Relaxed structures: Mo2SSe2Te

Superlattices of Mo2SSe2Te and Ti2SSe2Te were built with (001) interfaces. Each has n planes of Mo and then n of Ti, and n was varied. Indices refer to the conventional cell of the ordered crystal (Pm). On the hexagonal axes of the simpler crystal in which Se and Te aren't told apart, (001) is of the type {0001}. Each stands free: its atoms and lattice relaxed, so the two kinds of layer share one in-plane lattice. The two pure crystals are given unstrained, in the same structure.

Mo2SSe2Te (Pm), relaxed in LDA (CP2K):
{"group": "Pm", "cell": {"a": 5.681, "b": 3.291, "c": 12.988, "beta": 90.02}, "sites": [["Mo", "1a", 0.1716, 0, 0.7499], ["Mo", "1a", 0.8284, 0, 0.2385], ["Mo", "1b", 0.3355, 0.5, 0.2383], ["Mo", "1b", 0.6646, 0.5, 0.75], ["S", "1a", 0.1655, 0, 0.1259], ["S", "1b", 0.6654, 0.5, 0.1233], ["Se", "1a", 0.8341, 0, 0.6249], ["Se", "1b", 0.3343, 0.5, 0.8777], ["Se", "1b", 0.3348, 0.5, 0.6223], ["Se", "1b", 0.6655, 0.5, 0.3672], ["Te", "1a", 0.1651, 0, 0.3856], ["Te", "1a", 0.8353, 0, 0.8963]]}

TiMoSSe2Te (Pm), 1 + 1 superlattice, relaxed in rev-vdW-DF2 (VASP):
{"group": "Pm", "cell": {"a": 5.899, "b": 3.355, "c": 13.139, "beta": 90.01}, "sites": [["Mo", "1a", 0.1733, 0, 0.7584], ["Mo", "1b", 0.6642, 0.5, 0.7588], ["S", "1a", 0.8368, 0, 0.8691], ["S", "1b", 0.336, 0.5, 0.8719], ["Se", "1a", 0.162, 0, 0.3754], ["Se", "1b", 0.3363, 0.5, 0.6309], ["Se", "1b", 0.6627, 0.5, 0.1277], ["Se", "1b", 0.6629, 0.5, 0.3791], ["Te", "1a", 0.1603, 0, 0.1038], ["Te", "1a", 0.8366, 0, 0.6145], ["Ti", "1a", 0.8298, 0, 0.2526], ["Ti", "1b", 0.3392, 0.5, 0.2577]]}

TiMoSSe2Te (Pm), 1 + 1 superlattice, relaxed in LDA (CP2K):
{"group": "Pm", "cell": {"a": 5.808, "b": 3.315, "c": 12.922, "beta": 90.01}, "sites": [["Mo", "1a", 0.1738, 0, 0.2408], ["Mo", "1b", 0.6651, 0.5, 0.2405], ["S", "1a", 0.8372, 0, 0.1296], ["S", "1b", 0.3366, 0.5, 0.1266], ["Se", "1a", 0.162, 0, 0.6247], ["Se", "1b", 0.337, 0.5, 0.3692], ["Se", "1b", 0.6625, 0.5, 0.8728], ["Se", "1b", 0.6625, 0.5, 0.6208], ["Te", "1a", 0.16, 0, 0.8978], ["Te", "1a", 0.8373, 0, 0.3872], ["Ti", "1a", 0.8283, 0, 0.7473], ["Ti", "1b", 0.3377, 0.5, 0.7427]]}

TiMoSSe2Te (Pm), 2 + 2 superlattice, relaxed in r2SCAN+D3(BJ) (VASP):
{"group": "Pm", "cell": {"a": 5.907, "b": 3.385, "c": 26.202, "beta": 90.02}, "sites": [["Mo", "1a", 0.174, 0, 0.1199], ["Mo", "1a", 0.8271, 0, 0.8766], ["Mo", "1b", 0.3366, 0.5, 0.8767], ["Mo", "1b", 0.6644, 0.5, 0.1198], ["S", "1a", 0.8367, 0, 0.0651], ["S", "1a", 0.8373, 0, 0.5661], ["S", "1b", 0.3357, 0.5, 0.0635], ["S", "1b", 0.3363, 0.5, 0.564], ["Se", "1a", 0.162, 0, 0.3126], ["Se", "1a", 0.1643, 0, 0.8157], ["Se", "1b", 0.3358, 0.5, 0.6826], ["Se", "1b", 0.3364, 0.5, 0.1829], ["Se", "1b", 0.6625, 0.5, 0.3105], ["Se", "1b", 0.6631, 0.5, 0.4348], ["Se", "1b", 0.6648, 0.5, 0.8141], ["Se", "1b", 0.665, 0.5, 0.9389], ["Te", "1a", 0.1611, 0, 0.446], ["Te", "1a", 0.1639, 0, 0.9472], ["Te", "1a", 0.8369, 0, 0.6925], ["Te", "1a", 0.837, 0, 0.1911], ["Ti", "1a", 0.1721, 0, 0.6189], ["Ti", "1a", 0.8276, 0, 0.373], ["Ti", "1b", 0.3365, 0.5, 0.371], ["Ti", "1b", 0.6629, 0.5, 0.6166]]}

TiMoSSe2Te (Pm), 2 + 2 superlattice, relaxed in rev-vdW-DF2 (VASP):
{"group": "Pm", "cell": {"a": 5.903, "b": 3.363, "c": 26.242, "beta": 90.05}, "sites": [["Mo", "1a", 0.1746, 0, 0.1198], ["Mo", "1a", 0.8269, 0, 0.8773], ["Mo", "1b", 0.3359, 0.5, 0.8773], ["Mo", "1b", 0.6655, 0.5, 0.1196], ["S", "1a", 0.8378, 0, 0.0645], ["S", "1a", 0.8382, 0, 0.5653], ["S", "1b", 0.3366, 0.5, 0.5632], ["S", "1b", 0.3369, 0.5, 0.063], ["Se", "1a", 0.1613, 0, 0.3111], ["Se", "1a", 0.1634, 0, 0.8155], ["Se", "1b", 0.3365, 0.5, 0.683], ["Se", "1b", 0.3378, 0.5, 0.1836], ["Se", "1b", 0.6616, 0.5, 0.3091], ["Se", "1b", 0.6621, 0.5, 0.4348], ["Se", "1b", 0.6636, 0.5, 0.8141], ["Se", "1b", 0.6643, 0.5, 0.9404], ["Te", "1a", 0.1597, 0, 0.447], ["Te", "1a", 0.1634, 0, 0.9487], ["Te", "1a", 0.8382, 0, 0.1919], ["Te", "1a", 0.8383, 0, 0.694], ["Ti", "1a", 0.1712, 0, 0.6187], ["Ti", "1a", 0.8284, 0, 0.3723], ["Ti", "1b", 0.3376, 0.5, 0.37], ["Ti", "1b", 0.6603, 0.5, 0.6157]]}

TiMoSSe2Te (Pm), 2 + 2 superlattice, relaxed in LDA (CP2K):
{"group": "Pm", "cell": {"a": 5.815, "b": 3.32, "c": 25.862, "beta": 90.02}, "sites": [["Mo", "1a", 0.1738, 0, 0.1196], ["Mo", "1a", 0.8268, 0, 0.8775], ["Mo", "1b", 0.3358, 0.5, 0.8775], ["Mo", "1b", 0.665, 0.5, 0.1194], ["S", "1a", 0.837, 0, 0.0641], ["S", "1a", 0.8387, 0, 0.5647], ["S", "1b", 0.3365, 0.5, 0.0626], ["S", "1b", 0.3372, 0.5, 0.5626], ["Se", "1a", 0.1617, 0, 0.3112], ["Se", "1a", 0.1636, 0, 0.8155], ["Se", "1b", 0.337, 0.5, 0.1837], ["Se", "1b", 0.3379, 0.5, 0.6824], ["Se", "1b", 0.6614, 0.5, 0.3091], ["Se", "1b", 0.6619, 0.5, 0.4348], ["Se", "1b", 0.6635, 0.5, 0.814], ["Se", "1b", 0.6641, 0.5, 0.9409], ["Te", "1a", 0.1588, 0, 0.4479], ["Te", "1a", 0.1631, 0, 0.9498], ["Te", "1a", 0.8373, 0, 0.1927], ["Te", "1a", 0.8401, 0, 0.6941], ["Ti", "1a", 0.1726, 0, 0.618], ["Ti", "1a", 0.8277, 0, 0.3722], ["Ti", "1b", 0.3365, 0.5, 0.3703], ["Ti", "1b", 0.662, 0.5, 0.6153]]}

Ti2SSe2Te (Pm), relaxed in rev-vdW-DF2 (VASP):
{"group": "Pm", "cell": {"a": 6.092, "b": 3.427, "c": 13.066, "beta": 90.11}, "sites": [["S", "1a", 0.1579, 0, 0.8662], ["S", "1b", 0.6588, 0.5, 0.8719], ["Se", "1a", 0.8431, 0, 0.3706], ["Se", "1b", 0.3396, 0.5, 0.1259], ["Se", "1b", 0.3414, 0.5, 0.3755], ["Se", "1b", 0.6605, 0.5, 0.6344], ["Te", "1a", 0.1587, 0, 0.6143], ["Te", "1a", 0.8408, 0, 0.1039], ["Ti", "1a", 0.1752, 0, 0.2499], ["Ti", "1a", 0.8242, 0, 0.7629], ["Ti", "1b", 0.3367, 0.5, 0.7679], ["Ti", "1b", 0.663, 0.5, 0.2565]]}

Ti2SSe2Te (Pm), relaxed in LDA (CP2K):
{"group": "Pm", "cell": {"a": 5.995, "b": 3.348, "c": 12.922, "beta": 90.13}, "sites": [["S", "1a", 0.157, 0, 0.8671], ["S", "1b", 0.6579, 0.5, 0.8733], ["Se", "1a", 0.8441, 0, 0.3698], ["Se", "1b", 0.341, 0.5, 0.1259], ["Se", "1b", 0.3431, 0.5, 0.3754], ["Se", "1b", 0.6586, 0.5, 0.6359], ["Te", "1a", 0.1555, 0, 0.613], ["Te", "1a", 0.8435, 0, 0.1014], ["Ti", "1a", 0.1754, 0, 0.2502], ["Ti", "1a", 0.8237, 0, 0.764], ["Ti", "1b", 0.3375, 0.5, 0.7688], ["Ti", "1b", 0.6627, 0.5, 0.2554]]}
